Relaxed structures: Pb4GeSe5

Films of Pb4GeSe5 were cut with (100) or (110) faces. Each has the bulk's composition, and bare surfaces. Indices refer to the conventional cell of the ordered crystal (I4). On the cubic axes of the simpler crystal in which Ge and Pb aren't told apart, (100) is of the type {310} and (110) is of the type {210}. The in-plane lattice was held at the bulk's, and all atoms relaxed.

The (100) surface of Pb4GeSe5 (I4), 9.5 Å film, relaxed in r2SCAN (VASP):
20
Lattice="9.6128 0 0 0 6.1579 0 0 0 21.8276" pbc="T T F"
Pb 1.014 0.054 6.63
Se 0.99 2.963 6.641
Se 7.99 6.057 7.54
Pb 7.935 3.166 7.586
Se 4.836 2.6 8.504
Ge 4.786 0.182 8.794
Pb 2.08 3.043 9.261
Se 2.194 6.032 9.281
Pb 8.691 0.016 10.434
Se 8.628 3.029 10.538
Se 5.791 6.108 11.29
Pb 5.729 3.095 11.393
Se 2.612 2.953 12.547
Pb 2.727 6.122 12.567
Ge 0.02 3.261 13.033
Se 9.583 5.679 13.324
Pb 6.484 0.087 14.242
Se 6.429 2.978 14.288
Pb 3.793 3.133 15.198
Se 3.816 6.042 15.186

The (100) surface of Pb4GeSe5 (I4), 9.5 Å film, relaxed in PBEsol (VASP):
20
Lattice="9.492 0 0 0 6.0597 0 0 0 21.8276" pbc="T T F"
Se 0.916 2.922 6.69
Pb 0.788 0.041 6.756
Se 7.58 5.982 7.648
Pb 7.737 3.078 7.686
Se 4.787 2.626 8.517
Ge 4.857 0.183 8.779
Pb 2.002 2.977 9.31
Se 2.077 5.948 9.304
Pb 8.662 6.049 10.45
Se 8.531 2.965 10.558
Se 5.707 5.995 11.269
Pb 5.576 3.019 11.377
Se 2.669 2.918 12.523
Pb 2.744 6.007 12.517
Ge 9.381 3.213 13.049
Se 9.451 5.656 13.311
Pb 6.501 0.048 14.141
Se 6.658 2.953 14.179
Pb 3.958 3.071 15.071
Se 3.83 5.952 15.138

The (110) surface of Pb4GeSe5 (I4), 13.4 Å film, relaxed in r2SCAN (VASP):
20
Lattice="7.4621 -0.0098 0 -2.5334 5.6126 0 0 0 25.0481" pbc="T T F"
Pb -0.058 3.413 6.546
Se 1.114 0.393 6.653
Se 2.336 4.327 7.588
Pb 3.528 1.622 7.691
Ge 0.155 0.197 8.982
Se -1.093 2.488 9.074
Se 2.407 1.016 10.296
Pb 1.288 3.936 10.399
Pb 5.053 2.287 11.85
Se 3.76 4.936 11.939
Se 0.007 3.242 13.109
Pb 1.138 0.52 13.198
Pb 2.392 4.434 14.649
Se 3.841 1.663 14.752
Se 5.052 5.262 15.974
Ge 5.946 2.81 16.066
Pb 2.646 1.224 17.357
Se 1.405 3.907 17.46
Se 5.164 2.22 18.395
Pb 3.674 5.097 18.502

The (110) surface of Pb4GeSe5 (I4), 13.4 Å film, relaxed in PBEsol (VASP):
20
Lattice="7.364 -0.0003 0 -2.493 5.5232 0 0 0 25.0481" pbc="T T F"
Se 1.104 0.385 6.717
Pb 0.093 3.405 6.681
Pb 3.512 1.575 7.838
Se 2.478 4.355 7.823
Ge 0.043 0.121 9.024
Se -1.114 2.507 9.1
Se 2.373 0.996 10.409
Pb 1.251 3.85 10.521
Pb 4.949 2.221 11.831
Se 3.739 4.911 11.825
Pb 1.178 0.519 13.217
Se -0.039 3.206 13.223
Pb 2.402 4.37 14.527
Se 3.801 1.64 14.639
Se 4.975 5.255 15.948
Ge 5.998 2.809 16.024
Pb 2.613 1.169 17.21
Se 1.212 3.784 17.225
Se 5.099 2.188 18.331
Pb 3.503 4.944 18.367
